Relaxed structures: La4Ti3O12

Biaxial strain was applied to La4Ti3O12 in the (11-20) plane. Positive strain is tensile. The atoms and the rest of the lattice relaxed, so that the only stress is the imposed one.

La4Ti3O12 (R-3), relaxed in r2SCAN+rVV10+SOC:
{"group": "R-3", "cell": {"a": 5.546, "c": 26.092}, "sites": [["La", "6c", 0, 0, 0.1339], ["La", "6c", 0, 0, 0.2877], ["O", "18f", 0.0006, 0.4431, 0.708], ["O", "18f", 0.0068, 0.4381, 0.8775], ["Ti", "3a", 0, 0, 0], ["Ti", "6c", 0, 0, 0.4247]]}

La4Ti3O12 (R-3), -1.2% biaxial strain in the (11-20) plane, relaxed in r2SCAN:
{"group": "P-1", "cell": {"a": 5.524, "b": 5.525, "c": 9.197, "alpha": 72.68, "beta": 72.74, "gamma": 61.03}, "sites": [["La", "2i", 0.1356, 0.1324, 0.5987], ["La", "2i", 0.2888, 0.2864, 0.1369], ["O", "2i", 0.1151, 0.5601, 0.6326], ["O", "2i", 0.1509, 0.708, 0.8764], ["O", "2i", 0.2679, 0.149, 0.8764], ["O", "2i", 0.288, 0.7358, 0.1257], ["O", "2i", 0.3112, 0.8822, 0.3684], ["O", "2i", 0.4409, 0.3059, 0.3674], ["Ti", "1a", 0, 0, 0], ["Ti", "2i", 0.4254, 0.4241, 0.7252]]}

La4Ti3O12 (R-3), -1.2% biaxial strain in the (11-20) plane, relaxed in PBEsol:
{"group": "P-1", "cell": {"a": 5.492, "b": 5.493, "c": 9.11, "alpha": 72.62, "beta": 72.67, "gamma": 61.05}, "sites": [["La", "2i", 0.1354, 0.1322, 0.5991], ["La", "2i", 0.2884, 0.2864, 0.1373], ["O", "2i", 0.1132, 0.5605, 0.6319], ["O", "2i", 0.1511, 0.7065, 0.8763], ["O", "2i", 0.2702, 0.148, 0.8762], ["O", "2i", 0.2873, 0.7347, 0.1268], ["O", "2i", 0.3087, 0.8841, 0.3694], ["O", "2i", 0.4408, 0.3033, 0.3683], ["Ti", "1a", 0, 0, 0], ["Ti", "2i", 0.4259, 0.4242, 0.7244]]}

La4Ti3O12 (R-3), -1.2% biaxial strain in the (11-20) plane, relaxed in r2SCAN+rVV10+SOC:
{"group": "P-1", "cell": {"a": 5.508, "b": 5.509, "c": 9.157, "alpha": 72.66, "beta": 72.71, "gamma": 61.04}, "sites": [["La", "2i", 0.1353, 0.1322, 0.5992], ["La", "2i", 0.2889, 0.2865, 0.1367], ["O", "2i", 0.114, 0.5625, 0.6321], ["O", "2i", 0.1529, 0.7071, 0.8764], ["O", "2i", 0.2672, 0.1502, 0.8761], ["O", "2i", 0.2877, 0.7372, 0.1262], ["O", "2i", 0.3119, 0.8831, 0.3691], ["O", "2i", 0.4388, 0.3066, 0.3681], ["Ti", "1a", 0, 0, 0], ["Ti", "2i", 0.4256, 0.4243, 0.7245]]}

La4Ti3O12 (R-3), +1.2% biaxial strain in the (11-20) plane, relaxed in r2SCAN:
{"group": "P-1", "cell": {"a": 5.516, "b": 5.6, "c": 9.401, "alpha": 90.38, "beta": 106.99, "gamma": 119.49}, "sites": [["La", "2i", 0.2707, 0.1351, 0.4028], ["La", "2i", 0.4235, 0.7127, 0.137], ["O", "2i", 0.0234, 0.7322, 0.8767], ["O", "2i", 0.1407, 0.2885, 0.8761], ["O", "2i", 0.1908, 0.8808, 0.6341], ["O", "2i", 0.2478, 0.692, 0.3658], ["O", "2i", 0.3303, 0.4459, 0.635], ["O", "2i", 0.4156, 0.1478, 0.1221], ["Ti", "1a", 0, 0, 0], ["Ti", "2i", 0.1514, 0.5763, 0.7279]]}

La4Ti3O12 (R-3), +1.2% biaxial strain in the (11-20) plane, relaxed in PBEsol:
{"group": "P-1", "cell": {"a": 5.482, "b": 5.567, "c": 9.312, "alpha": 90.38, "beta": 107.06, "gamma": 119.48}, "sites": [["La", "2i", 0.2707, 0.135, 0.4028], ["La", "2i", 0.4241, 0.7132, 0.1377], ["O", "2i", 0.0217, 0.7305, 0.8759], ["O", "2i", 0.141, 0.2888, 0.8754], ["O", "2i", 0.1907, 0.8827, 0.6331], ["O", "2i", 0.2508, 0.6944, 0.367], ["O", "2i", 0.3316, 0.4452, 0.6341], ["O", "2i", 0.4173, 0.1478, 0.1222], ["Ti", "1a", 0, 0, 0], ["Ti", "2i", 0.1509, 0.5759, 0.7273]]}

La4Ti3O12 (R-3), +1.2% biaxial strain in the (11-20) plane, relaxed in r2SCAN+rVV10+SOC:
{"group": "P-1", "cell": {"a": 5.499, "b": 5.584, "c": 9.361, "alpha": 90.37, "beta": 107.04, "gamma": 119.49}, "sites": [["La", "2i", 0.2704, 0.1349, 0.4025], ["La", "2i", 0.4236, 0.7127, 0.137], ["O", "2i", 0.0239, 0.7335, 0.8759], ["O", "2i", 0.1388, 0.289, 0.8758], ["O", "2i", 0.1929, 0.882, 0.6333], ["O", "2i", 0.2496, 0.6911, 0.3667], ["O", "2i", 0.3287, 0.4433, 0.6344], ["O", "2i", 0.4166, 0.1495, 0.122], ["Ti", "1a", 0, 0, 0], ["Ti", "2i", 0.1509, 0.5761, 0.7273]]}

La4Ti3O12 (R-3), +2.4% biaxial strain in the (11-20) plane, relaxed in r2SCAN:
{"group": "P-1", "cell": {"a": 5.471, "b": 5.64, "c": 9.492, "alpha": 90.75, "beta": 106.58, "gamma": 119.0}, "sites": [["La", "2i", 0.2736, 0.1364, 0.4033], ["La", "2i", 0.4217, 0.7131, 0.1368], ["O", "2i", 0.0233, 0.7302, 0.8778], ["O", "2i", 0.1404, 0.2861, 0.8762], ["O", "2i", 0.1896, 0.8779, 0.6349], ["O", "2i", 0.2452, 0.6923, 0.3645], ["O", "2i", 0.3356, 0.4502, 0.6366], ["O", "2i", 0.4154, 0.1465, 0.1212], ["Ti", "1a", 0, 0, 0], ["Ti", "2i", 0.1518, 0.577, 0.7292]]}

La4Ti3O12 (R-3), +2.4% biaxial strain in the (11-20) plane, relaxed in PBEsol:
{"group": "P-1", "cell": {"a": 5.436, "b": 5.606, "c": 9.402, "alpha": 90.75, "beta": 106.66, "gamma": 118.99}, "sites": [["La", "2i", 0.2737, 0.1363, 0.4036], ["La", "2i", 0.4227, 0.714, 0.1377], ["O", "2i", 0.021, 0.7282, 0.877], ["O", "2i", 0.1394, 0.2854, 0.8749], ["O", "2i", 0.1899, 0.8796, 0.634], ["O", "2i", 0.2485, 0.6948, 0.3659], ["O", "2i", 0.3365, 0.449, 0.6356], ["O", "2i", 0.4178, 0.1472, 0.1209], ["Ti", "1a", 0, 0, 0], ["Ti", "2i", 0.1512, 0.5764, 0.7287]]}

La4Ti3O12 (R-3), +2.4% biaxial strain in the (11-20) plane, relaxed in r2SCAN+rVV10+SOC:
{"group": "P-1", "cell": {"a": 5.454, "b": 5.624, "c": 9.453, "alpha": 90.73, "beta": 106.66, "gamma": 119.0}, "sites": [["La", "2i", 0.2733, 0.1361, 0.4032], ["La", "2i", 0.4223, 0.7131, 0.1369], ["O", "2i", 0.0225, 0.7315, 0.8765], ["O", "2i", 0.1375, 0.2865, 0.8757], ["O", "2i", 0.1922, 0.8793, 0.6342], ["O", "2i", 0.2472, 0.6914, 0.3658], ["O", "2i", 0.3339, 0.4475, 0.6361], ["O", "2i", 0.4172, 0.1485, 0.1205], ["Ti", "1a", 0, 0, 0], ["Ti", "2i", 0.1512, 0.5768, 0.7286]]}

La4Ti3O12 (R-3), +2.4% biaxial strain in the (11-20) plane, other dimensions held, relaxed in r2SCAN:
{"group": "P-1", "cell": {"a": 5.562, "b": 5.663, "c": 9.513, "alpha": 72.89, "beta": 73.0, "gamma": 60.58}, "sites": [["La", "2i", 0.1311, 0.1355, 0.5974], ["La", "2i", 0.286, 0.2874, 0.1367], ["O", "2i", 0.1199, 0.6941, 0.6362], ["O", "2i", 0.1434, 0.2708, 0.8782], ["O", "2i", 0.268, 0.7128, 0.877], ["O", "2i", 0.2911, 0.8568, 0.1221], ["O", "2i", 0.3024, 0.4527, 0.363], ["O", "2i", 0.4506, 0.8774, 0.3643], ["Ti", "1a", 0, 0, 0], ["Ti", "2i", 0.4229, 0.4232, 0.7292]]}

La4Ti3O12 (R-3), +2.4% biaxial strain in the (11-20) plane, other dimensions held, relaxed in PBEsol:
{"group": "P-1", "cell": {"a": 5.53, "b": 5.63, "c": 9.422, "alpha": 90.4, "beta": 107.06, "gamma": 119.42}, "sites": [["La", "2i", 0.2716, 0.1355, 0.4031], ["La", "2i", 0.4236, 0.7133, 0.1378], ["O", "2i", 0.0201, 0.7277, 0.8775], ["O", "2i", 0.145, 0.2874, 0.8762], ["O", "2i", 0.1852, 0.8792, 0.6348], ["O", "2i", 0.2468, 0.6964, 0.3649], ["O", "2i", 0.3357, 0.4518, 0.636], ["O", "2i", 0.415, 0.1433, 0.1223], ["Ti", "1a", 0, 0, 0], ["Ti", "2i", 0.1518, 0.5765, 0.7288]]}

La4Ti3O12 (R-3), +2.4% biaxial strain in the (11-20) plane, other dimensions held, relaxed in r2SCAN+rVV10+SOC:
{"group": "P-1", "cell": {"a": 5.546, "b": 5.646, "c": 9.471, "alpha": 90.4, "beta": 107.03, "gamma": 119.42}, "sites": [["La", "2i", 0.2667, 0.1354, 0.4027], ["La", "2i", 0.4265, 0.7127, 0.1368], ["O", "2i", 0.0214, 0.2877, 0.8766], ["O", "2i", 0.1474, 0.8549, 0.878], ["O", "2i", 0.1878, 0.3069, 0.6352], ["O", "2i", 0.2467, 0.5501, 0.3637], ["O", "2i", 0.3261, 0.8788, 0.6349], ["O", "2i", 0.4142, 0.2695, 0.1226], ["Ti", "1a", 0, 0, 0], ["Ti", "2i", 0.1536, 0.5766, 0.7286]]}
